MnGe2Cr2O6 (Pnnm)

The starting structure is that of Mn3B2O6 (Pnnm), with the Mn on one of its sites replaced by Cr, and B replaced by Ge.

VASP relaxed the atoms and the lattice in PBE+U, with PBE PAW potentials (O, Cr_pv, Mn_pv, Ge_d), a 520 eV cutoff, Gaussian smearing of 0.05 eV, U = 3.7 eV on Cr d, U = 3.9 eV on Mn d and 4×4×3 k-points along the computed cell's own vectors. r2SCAN was run once at that geometry, with no U, from the same starting spins. Its potential for Cr has the 3p shell in the core. The spins are collinear and spin–orbit coupling is left out, so no moment has an orbital part. An atom's moment is the part within a sphere round it, so the atoms' moments needn't add up to the cell's. In a test, such moments on V to Ni lay typically 0.2 to 0.4 μB from measured ordered moments. In a test, a search of spin orders like the one below ended with antiparallel spins for three in four known antiferromagnets, and with parallel ones for seven in eight ferromagnets.

Computing times, on virtual CPUs of a shared Intel Xeon server
Method | k-points | Work | Runs | Total CPU time
PBE+U (VASP) | 4×4×3 | 1 cell of 22 atoms, relaxed | 6 | 2.8 h
r2SCAN (VASP) | 4×4×3 | 1 cell of 22 atoms, fixed geometry | 1 | 48 min
A total includes any relaxation, mostly from another method's geometry, and further runs for band edges, spin states, other properties or references, whose cells and meshes can differ.

A machine-learned potential finds that the relaxed structure, once disturbed, distorts and gains about 21 meV per atom or more. The PBE+U formation energy is against the pure elements, each relaxed by the same method but with no U on Cr or Mn. It includes the fitted corrections of Wang et al. (2021) that the Materials Project uses: −0.687 eV for each O, −1.999 eV for each Cr and −1.668 eV for each Mn. In a test on known compounds, such values lay typically 0.05 eV per atom from measured enthalpies, and over 0.18 in one case of ten. It doesn't show whether the crystal is stable against other compounds.

The crystal is orthorhombic, Pnnm (No. 58), with a = 5.257 Å, b = 5.811 Å, c = 9.250 Å. These and the sites are of the conventional cell, and the computed one has 22 atoms.

Element | Site | Position | Spin moment in PBE+U (μB) | Spin moment in r2SCAN (μB)
O | 4g | 0.2652, 0.3398, 0 | −0.02 | −0.02
O | 8h | 0.2467, 0.2816, 0.3445 | −0.03 | −0.03
Cr | 4e | 0, 0, 0.3224 | 3.74 | 3.74
Mn | 2d | 1/2, 0, 0 | −4.61 | −4.52
Ge | 4g | 0.0404, 0.7933, 0 | 0.02 | 0.03

Property | Method and value
Net spin moment of the 22-atom cell | PBE+U gives 6.00 μB, r2SCAN gives 6.00 μB
Formation energy | PBE+U gives −1.767 eV/atom
Volume | PBE+U gives 12.85 Å³ per atom

In PBE+U the state given has antiparallel spins that don't cancel, and a gap at the computed k-points. Its spins started with sizes of 4 μB on Cr and 5 μB on Mn. The crystal was first relaxed from a start with parallel spins, and two other patterns of signs were then tried at that geometry. The lower lay 13 meV per atom of Cr or Mn below the first state, so it was relaxed in its turn and is the one given. The first had parallel spins, with a net moment of 26.00 μB for this cell. An order that wasn't tried may lie lower. The relaxation kept the symmetry of the atoms and their starting spins. Any distortions of under 0.02 Å were then averaged out.